Relaxed structures: Na3LaAs2

In Na3LaAs2, a fraction x of the La atoms was replaced by Lu. Every composition used one cell of 12 atoms with 2 of these sites, and the atoms and the lattice relaxed.

Na3LaAs2 (C2/m), relaxed in PBEsol (VASP):
{"group": "C2/m", "cell": {"a": 8.155, "b": 4.71, "c": 7.361, "beta": 90.01}, "sites": [["As", "4i", 0.1667, 0.5, 0.7227], ["La", "2c", 0, 0, 0.5], ["Na", "2a", 0, 0, 0], ["Na", "4i", 0.1666, 0.5, 0.1652]]}

Na3LuAs2 (C2/m), relaxed in PBEsol (VASP):
{"group": "C2/m", "cell": {"a": 7.919, "b": 4.576, "c": 7.112, "beta": 90.01}, "sites": [["As", "4i", 0.1668, 0.5, 0.7061], ["Lu", "2c", 0, 0, 0.5], ["Na", "2a", 0, 0, 0], ["Na", "4i", 0.1666, 0.5, 0.1777]]}
